YGaO3 (P3m1)

YGaO3 was modelled from La2O3 (P-3m1) by making a 1 + 1 superlattice of La and Y (0001) planes, then replacing La by Ga.

Method
VASP relaxed the cell in PBE, with PBE PAW potentials (O, Ga_d, Y_sv), a 520 eV cutoff, Gaussian smearing of 0.02 eV. That geometry also served for the hybrid HSE06 (VASP). A copy was also relaxed with the machine-learned potential MACE-MPA-0+D3(BJ).

Computing times, on virtual CPUs of a shared server
Method | k-points | One run
PBE (VASP) | 8×8×5 | 42 s on 1 CPU
r2SCAN (VASP) | 8×8×5 | 2.5 min on 1 CPU
HSE06 (VASP) | 5×5×3 | 7.1 min on 2 CPUs
MACE-MPA-0+D3(BJ) | n/a | under 1 s on 1 CPU
One run is the wall time to compute the 5-atom cell from scratch, at fixed geometry with those k-points, plus any analysis of its bands, orbitals and charges, which differs between methods.

The cell's proportions changed by 23% as it relaxed. The HSE06 k-mesh misses a band edge, which was reached by a step of 0.13 eV along the PBE bands.

Structure
The crystal is trigonal (P3m1). Its primitive cell in JSON:
{"lattice_angstrom": [[1.7013, 0.0, 2.9468], [-3.4027, 0.0, 0.0], [0.0, -6.6184, 0.0]], "species": ["O", "O", "O", "Y", "Ga"], "fractional": [[0.3333, 0.6667, 0.2809], [0.6667, 0.3333, 0.6153], [0.0, 0.0, 0.9528], [0.3333, 0.6667, 0.8142], [0.6667, 0.3333, 0.3368]]}

Properties
Method | Band gap (eV) | Formation energy (eV/atom) | Volume per atom (Å³) | Bulk modulus (GPa)
PBE | 1.10 | −2.539 | 13.27 | 70
HSE06 | 2.64 | n/a | n/a | n/a
MACE-MPA-0+D3(BJ) | n/a | −2.751 | 12.56 | 97

In PBE the gap is indirect; the valence edge is mainly O p; the conduction edge is mainly Ga s and O s. RPBE in the program GPAW disagrees on the volume per atom, giving 15.13 Å³.

Stability
At 0 K, PBE finds no imaginary vibration at the zone centre, though MACE-MPA-0+D3(BJ) finds it unstable, with imaginary vibration in a supercell of 20 atoms (down to 75i cm⁻¹).